Relaxed structures: WMoO6

In WMoO6, every Mo atom was replaced by S, Cr, Se or Te. Each began in the structure of WMoO6, and the atoms and the lattice relaxed within its symmetry.

WCrO6 (P4/mmm), unstable to distortion according to a learned potential, relaxed in PBE (VASP):
{"group": "P4/mmm", "cell": {"a": 3.757, "c": 7.434}, "sites": [["Cr", "1b", 0, 0, 0.5], ["O", "2e", 0, 0.5, 0.5], ["O", "2f", 0, 0.5, 0], ["O", "2g", 0, 0, 0.2573], ["W", "1a", 0, 0, 0]]}
